Relaxed structures: HfZrSe3Te

One point defect at a time was put into HfZrSe3Te: Se vacancy (next to 2 Hf and 1 Zr); Hf-on-Zr antisite (next to 6 Se); Zr-on-Hf antisite. The perfect cell has 36 atoms. Its lattice was held, and the atoms relaxed.

HfZrSe3Te (C2/m), relaxed in r2SCAN+D3(BJ):
{"group": "C2/m", "cell": {"a": 12.91, "b": 7.646, "c": 9.091, "beta": 133.37}, "sites": [["Hf", "4e", 0.25, 0.25, 0], ["Se", "4i", 0.2165, 0.5, 0.1702], ["Se", "8j", 0.0306, 0.2509, 0.3232], ["Te", "4i", 0.1951, 0, 0.1746], ["Zr", "2c", 0, 0, 0.5], ["Zr", "2d", 0, 0.5, 0.5]]}

HfZrSe3Te (C2/m), relaxed in rVV10:
{"group": "C2/m", "cell": {"a": 12.894, "b": 7.722, "c": 9.13, "beta": 133.08}, "sites": [["Hf", "4e", 0.25, 0.25, 0], ["Se", "4i", 0.2138, 0.5, 0.1706], ["Se", "8j", 0.0336, 0.2511, 0.324], ["Te", "4i", 0.1921, 0, 0.1748], ["Zr", "2c", 0, 0, 0.5], ["Zr", "2d", 0, 0.5, 0.5]]}

HfZrSe3Te (C2/m), relaxed in r2SCAN+D3(BJ)-ATM:
{"group": "C2/m", "cell": {"a": 13.006, "b": 7.657, "c": 9.124, "beta": 133.5}, "sites": [["Hf", "4e", 0.25, 0.25, 0], ["Se", "4i", 0.2176, 0.5, 0.1705], ["Se", "8j", 0.0294, 0.2509, 0.3229], ["Te", "4i", 0.196, 0, 0.1748], ["Zr", "2c", 0, 0, 0.5], ["Zr", "2d", 0, 0.5, 0.5]]}

A neutral Se vacancy (next to 2 Hf and 1 Zr) in HfZrSe3Te (C2/m), 36-atom cell, spin-polarized, relaxed in r2SCAN+D3(BJ):
35
Lattice="-6.3471 0 6.5081 6.5614 0 6.7146 -6.4542 11.4696 -0.1032" pbc="T T T"
Hf -3.185 5.652 -0.023
Se -4.853 7.5 1.141
Se -1.667 1.844 2.102
Se -1.614 5.687 2.137
Zr -3.143 3.795 3.274
Zr -3.138 7.571 3.322
Se -4.583 1.829 4.445
Se -4.677 5.712 4.418
Se -4.682 9.552 4.382
Se 1.772 1.917 4.485
Te -7.768 7.709 5.395
Te 5.179 0 5.476
Te -1.314 3.76 5.498
Se -1.505 7.636 5.461
Hf -3.075 9.526 6.459
Hf 3.38 1.944 6.562
Hf -3.078 5.818 6.588
Hf -9.769 9.262 6.628
Hf -3.314 2.208 6.731
Te -4.893 0 7.619
Se 1.716 0 7.58
Te -4.915 7.665 7.691
Te 1.539 3.805 7.794
Se -4.746 3.97 7.752
Se -8.031 9.541 8.557
Se -1.577 1.929 8.66
Se -1.507 5.783 8.748
Se -1.56 9.626 8.714
Zr 3.192 0 9.616
Zr -3.058 0 9.813
Zr -3.031 3.899 9.934
Zr -3.036 7.675 9.886
Se -4.569 5.758 11.029
Se -4.476 9.641 11.057
Se -1.398 3.833 12.072

A neutral Se vacancy (next to 2 Hf and 1 Zr) in HfZrSe3Te (C2/m), 36-atom cell, spin-polarized, relaxed in rVV10:
35
Lattice="-6.341 0 6.5692 6.5514 0 6.7739 -6.4462 11.583 -0.1024" pbc="T T T"
Hf -3.176 5.704 -0.021
Se -4.881 7.575 1.153
Se -1.631 1.86 2.132
Se -1.575 5.744 2.162
Zr -3.139 3.831 3.308
Zr -3.132 7.644 3.356
Se -4.712 9.649 4.423
Se -4.62 1.852 4.48
Se 1.734 1.934 4.525
Se -4.706 5.771 4.455
Te -7.726 7.789 5.44
Te 5.2 0 5.52
Te -1.28 3.794 5.542
Se -1.463 7.713 5.509
Hf -3.07 9.618 6.516
Hf 3.376 1.965 6.618
Hf -3.071 5.879 6.65
Hf -9.761 9.353 6.687
Hf -3.314 2.23 6.79
Te -4.921 0 7.693
Se 1.673 0 7.654
Se -4.776 4.008 7.824
Te -4.939 7.738 7.766
Te 1.507 3.845 7.868
Se -7.989 9.638 8.637
Se -1.542 1.945 8.74
Se -1.47 5.839 8.834
Se -1.526 9.723 8.804
Zr 3.183 0 9.704
Zr -3.055 0 9.9
Zr -3.027 3.939 10.027
Zr -3.034 7.752 9.979
Se -4.601 5.812 11.127
Se -4.515 9.731 11.152
Se -1.357 3.87 12.18

A neutral Se vacancy (next to 2 Hf and 1 Zr) in HfZrSe3Te (C2/m), 36-atom cell, spin-polarized, relaxed in r2SCAN+D3(BJ)-ATM:
35
Lattice="-6.3896 0 6.5126 6.6151 0 6.7287 -6.5023 11.4854 -0.108" pbc="T T T"
Hf -3.21 5.659 -0.026
Se -4.877 7.509 1.142
Se -1.691 1.846 2.099
Se -1.638 5.694 2.136
Zr -3.165 3.8 3.277
Zr -3.159 7.581 3.324
Se -4.696 5.719 4.423
Se -4.7 9.565 4.387
Se -4.6 1.83 4.451
Se 1.802 1.92 4.495
Te -7.835 7.72 5.396
Te 5.211 0 5.483
Te -1.333 3.765 5.504
Se -1.525 7.646 5.465
Hf -3.092 9.538 6.465
Hf 3.41 1.947 6.573
Hf -3.098 5.826 6.595
Hf -9.839 9.274 6.632
Hf -3.336 2.212 6.74
Te -4.914 0 7.629
Se 1.748 0 7.592
Te -4.935 7.677 7.699
Te 1.567 3.809 7.807
Se -4.764 3.977 7.763
Se -8.099 9.553 8.56
Se -1.596 1.933 8.668
Se -1.579 9.639 8.72
Se -1.525 5.792 8.756
Zr 3.224 0 9.63
Zr -3.074 0 9.827
Zr -3.046 3.905 9.945
Zr -3.052 7.686 9.897
Se -4.583 5.766 11.044
Se -4.487 9.656 11.071
Se -1.413 3.839 12.086

A neutral Hf-on-Zr antisite (next to 6 Se) in HfZrSe3Te (C2/m), 36-atom cell, relaxed in r2SCAN+D3(BJ):
{"group": "C2/m", "cell": {"a": 12.91, "b": 22.939, "c": 9.091, "beta": 133.37}, "sites": [["Hf", "2c", 0, 0, 0.5], ["Hf", "4e", 0.25, 0.25, 0], ["Hf", "8j", 0.2498, 0.0832, 0.9995], ["Se", "4i", 0.2185, 0.5, 0.1734], ["Se", "8j", 0.0303, 0.417, 0.3228], ["Se", "8j", 0.0306, 0.2496, 0.3234], ["Se", "8j", 0.031, 0.0829, 0.3249], ["Se", "8j", 0.2164, 0.1666, 0.1699], ["Te", "4i", 0.195, 0, 0.1745], ["Te", "8j", 0.1951, 0.3333, 0.1746], ["Zr", "2d", 0, 0.5, 0.5], ["Zr", "4h", 0, 0.1665, 0.5], ["Zr", "4h", 0, 0.3334, 0.5]]}

A neutral Hf-on-Zr antisite (next to 6 Se) in HfZrSe3Te (C2/m), 36-atom cell, relaxed in rVV10:
{"group": "C2/m", "cell": {"a": 12.894, "b": 23.166, "c": 9.13, "beta": 133.08}, "sites": [["Hf", "2c", 0, 0, 0.5], ["Hf", "4e", 0.25, 0.25, 0], ["Hf", "8j", 0.2499, 0.0833, 0.9998], ["Se", "4i", 0.2156, 0.5, 0.1733], ["Se", "8j", 0.0334, 0.4171, 0.3236], ["Se", "8j", 0.0337, 0.2496, 0.3241], ["Se", "8j", 0.0338, 0.0831, 0.3253], ["Se", "8j", 0.2137, 0.1666, 0.1703], ["Te", "4i", 0.1921, 0, 0.1746], ["Te", "8j", 0.1921, 0.3333, 0.1748], ["Zr", "2d", 0, 0.5, 0.5], ["Zr", "4h", 0, 0.1666, 0.5], ["Zr", "4h", 0, 0.3334, 0.5]]}

A neutral Hf-on-Zr antisite (next to 6 Se) in HfZrSe3Te (C2/m), 36-atom cell, relaxed in r2SCAN+D3(BJ)-ATM:
{"group": "C2/m", "cell": {"a": 13.006, "b": 22.971, "c": 9.124, "beta": 133.5}, "sites": [["Hf", "2c", 0, 0, 0.5], ["Hf", "4e", 0.25, 0.25, 0], ["Hf", "8j", 0.2497, 0.0832, 0.9995], ["Se", "4i", 0.2196, 0.5, 0.1737], ["Se", "8j", 0.0291, 0.417, 0.3225], ["Se", "8j", 0.0294, 0.2496, 0.323], ["Se", "8j", 0.0298, 0.0829, 0.3246], ["Se", "8j", 0.2175, 0.1666, 0.1702], ["Te", "4i", 0.1961, 0, 0.1747], ["Te", "8j", 0.1961, 0.3333, 0.1749], ["Zr", "2d", 0, 0.5, 0.5], ["Zr", "4h", 0, 0.1665, 0.5], ["Zr", "4h", 0, 0.3334, 0.5]]}

A neutral Zr-on-Hf antisite in HfZrSe3Te (C2/m), 36-atom cell, relaxed in r2SCAN+D3(BJ):
36
Lattice="-6.3471 0 6.5081 6.5614 0 6.7146 -6.4542 11.4696 -0.1032" pbc="T T T"
Hf -3.228 5.733 -0.05
Se -4.748 7.629 1.062
Se -1.657 1.92 2.108
Se -1.655 5.727 2.11
Zr -3.174 3.823 3.254
Zr -3.172 7.645 3.256
Zr 3.282 -0.001 3.358
Se -4.692 1.919 4.398
Se -4.69 5.726 4.4
Se -4.691 9.564 4.398
Se 1.764 1.905 4.501
Te -7.75 7.633 5.324
Se -1.599 0.017 5.446
Te -1.302 3.825 5.434
Te 5.153 0 5.54
Se -1.606 7.646 5.462
Zr -9.574 9.558 6.457
Hf -3.119 1.913 6.558
Hf -3.12 5.734 6.561
Hf -3.12 9.558 6.56
Hf 3.334 1.912 6.662
Te -4.944 0.013 7.692
Se -4.633 3.824 7.661
Te -4.939 7.646 7.683
Se 1.82 0 7.76
Te 1.516 3.821 7.789
Se -7.994 9.562 8.639
Se -1.55 1.905 8.721
Se -1.55 5.741 8.721
Se -1.549 9.552 8.721
Zr -3.066 3.823 9.865
Zr -3.067 7.647 9.865
Zr 3.386 0.002 9.966
Se -4.583 5.742 11.01
Se -4.593 9.554 10.989
Se -1.499 3.822 12.07

A neutral Zr-on-Hf antisite in HfZrSe3Te (C2/m), 36-atom cell, relaxed in rVV10:
36
Lattice="-6.341 0 6.5692 6.5514 0 6.7739 -6.4462 11.583 -0.1024" pbc="T T T"
Hf -3.224 5.792 -0.05
Se -4.779 7.707 1.074
Se -1.622 1.942 2.133
Se -1.619 5.782 2.134
Zr -3.172 0.001 3.284
Zr -3.171 3.861 3.285
Zr -3.169 7.721 3.285
Se -4.722 1.94 4.435
Se -4.719 5.781 4.436
Se -4.721 9.661 4.434
Se 1.726 1.922 4.536
Te -7.701 7.711 5.376
Se -1.562 0.015 5.495
Te -1.262 3.862 5.483
Se -1.569 7.722 5.511
Te 5.184 0 5.587
Zr -9.564 9.653 6.518
Hf -3.117 1.93 6.619
Hf -3.117 5.791 6.622
Hf -3.118 9.653 6.62
Hf 3.328 1.931 6.721
Se -4.666 3.862 7.734
Te -4.981 0.011 7.762
Se 1.78 0 7.832
Te -4.974 7.722 7.756
Te 1.472 3.86 7.86
Se -7.952 9.658 8.722
Se -1.515 1.921 8.805
Se -1.516 5.8 8.807
Se -1.515 9.644 8.807
Zr -9.51 11.581 9.851
Zr -3.065 3.861 9.956
Zr -3.066 7.724 9.958
Se -4.615 5.801 11.107
Se -4.625 9.647 11.088
Se -1.465 3.86 12.178

A neutral Zr-on-Hf antisite in HfZrSe3Te (C2/m), 36-atom cell, relaxed in r2SCAN+D3(BJ)-ATM:
36
Lattice="-6.3896 0 6.5126 6.6151 0 6.7287 -6.5023 11.4854 -0.108" pbc="T T T"
Hf -3.252 5.741 -0.052
Se -4.769 7.64 1.063
Se -1.681 1.923 2.107
Se -1.679 5.735 2.109
Zr -3.195 3.828 3.256
Zr -3.193 7.655 3.259
Zr 3.309 -0.001 3.365
Se -4.71 1.922 4.403
Se -4.709 5.734 4.405
Se -4.71 9.578 4.404
Se 1.793 1.908 4.512
Te -7.815 7.644 5.324
Te -1.319 3.83 5.439
Se -1.62 0.017 5.45
Te 5.184 0 5.549
Se -1.627 7.657 5.467
Zr -9.641 9.571 6.459
Hf -3.138 1.916 6.565
Hf -3.138 5.742 6.567
Hf -3.138 9.571 6.567
Hf 3.364 1.915 6.674
Te -4.964 0.013 7.701
Se -4.649 3.83 7.671
Te -4.959 7.657 7.692
Se 1.853 0 7.774
Te 1.544 3.827 7.802
Se -8.06 9.575 8.643
Se -1.568 1.907 8.729
Se -1.568 5.749 8.73
Se -1.567 9.565 8.729
Zr -3.082 3.828 9.877
Zr -3.083 7.658 9.876
Zr 3.419 0.002 9.983
Se -4.596 5.75 11.024
Se -4.606 9.567 11.003
Se -1.515 3.827 12.083
